Orthorhombic ZrNb2 from first principles

The starting structure is that of Nb (Im-3m), with 1/3 of the Nb replaced by Zr in one ordered arrangement.

Method
PBE: plane-wave DFT (our DFT code), gave the structure
PET-OMAD-S: machine-learned potential, relaxed for itself

Computing times, on virtual CPUs of a shared Intel Xeon (Granite Rapids) server
Method | k-points | One run
PBE (our DFT code) | 15×15×15 | 63 s on 2 CPUs
r2SCAN+SOC (our DFT code) | 15×15×15 | 5.8 min on 2 CPUs
PET-OMAD-S | n/a | under 1 s on 1 CPU
One run is the wall time to compute the 3-atom cell from scratch, at fixed geometry with those k-points, plus any analysis of its bands, orbitals and charges, which differs between methods.

The density of states is a broadened average over interpolated bands, and can be 20% or more from the value at the Fermi level itself. The Fermi velocity is from interpolated bands, which at times puts it 10 to 20% too low.

Structure
{"space_group": "Fmmm (No. 69)", "abc_angstrom": [3.36, 4.93, 14.204], "angles": [90, 90, 90], "sites": [["Zr", "4b", 0, 0, 0.5], ["Nb", "8i", 0, 0, 0.1747]]}

Stability
At 0 K, PBE finds almost no stiffness against one strain, though PBE in the program VASP finds no imaginary vibration at the zone centre. In PBE it is unstable against its elements.

Properties
Property | Method and value
Formation energy (eV/atom) | PBE gives 0.073, PET-OMAD-S gives 0.062
Volume per atom (Å³) | PBE gives 19.61, PET-OMAD-S gives 18.87
Bulk modulus (GPa) | PET-OMAD-S gives 116
Density of states at E_F (states/eV per atom) | PBE gives 1.60
Highest phonon at Γ (cm⁻¹) | PBE gives 190, PET-OMAD-S gives 184
Mean Fermi velocity (10⁵ m/s) | PBE gives 4.0

It has no band gap in PBE, and the states at the Fermi level are mainly Nb d and Zr d.